Crystal record: Cs2KRhCl6 (Fm-3m)

Cs2KRhCl6 was built from Cs2NaRhCl6 (Fm-3m) by replacing Na by K.

Method
We optimised the atoms and lattice with plane-wave r2SCAN in VASP, keeping the symmetry. We then ran the hybrid HSE06 (Quantum ESPRESSO) on the result. For comparison we relaxed it with PBEsol (VASP) and the machine-learned potential PET-OMat-S.

Computing times, on virtual CPUs of a shared Intel Xeon server
Method | k-points | One run
r2SCAN (VASP) | 4×4×4 | not given
PBEsol (VASP) | 4×4×4 | not given
rSCAN (VASP) | 4×4×4 | not given
HSE06 (Quantum ESPRESSO) | 2×2×2 | 3.6 min on 6 CPUs
PET-OMat-S | n/a | under 1 s on 1 CPU
One run is the wall time to compute the 10-atom cell from scratch, at fixed geometry with those k-points, plus any analysis of its bands, orbitals and charges, which differs between methods.

Properties
Property | Method and value
Band gap (eV) | r2SCAN gives 2.06, HSE06 gives 3.28, PBEsol gives 1.66
Formation energy (eV/atom) | r2SCAN gives −1.747, PBEsol gives −1.531, PET-OMat-S gives −1.646
Volume per atom (Å³) | r2SCAN gives 30.08, PBEsol gives 29.08, PET-OMat-S gives 31.50
Mean static permittivity | PBEsol gives 7.5
Bulk modulus (GPa) | PBEsol gives 22, PET-OMat-S gives 19
Harmonic-mean electron mass (m_e) | r2SCAN gives 0.967, PBEsol gives 0.832
Harmonic-mean hole mass (m_e) | r2SCAN gives 3.97, PBEsol gives 3.56

In r2SCAN the gap is direct; the valence edge is mainly Rh d and Cl p; the conduction edge is mainly Rh d and Cl p. PBEsol+DMFT in the program w2dynamics has no result, as its self-consistent loop didn't settle.

Stability
At 0 K, r2SCAN finds no imaginary vibration at the zone centre.

Structure
data_Cs2KRhCl6
_symmetry_space_group_name_H-M 'Fm-3m'
_symmetry_Int_Tables_number 225
_cell_length_a 10.636
_cell_length_b 10.636
_cell_length_c 10.636
_cell_angle_alpha 90
_cell_angle_beta 90
_cell_angle_gamma 90
loop_
_atom_site_label
_atom_site_fract_x
_atom_site_fract_y
_atom_site_fract_z
K1 0 0 0
Cl1 0 0 0.2787
Rh1 0 0 0.5
Cs1 0.25 0.25 0.25

K has 6 Cl at 2.96 Å; Rh has 6 Cl at 2.35 Å.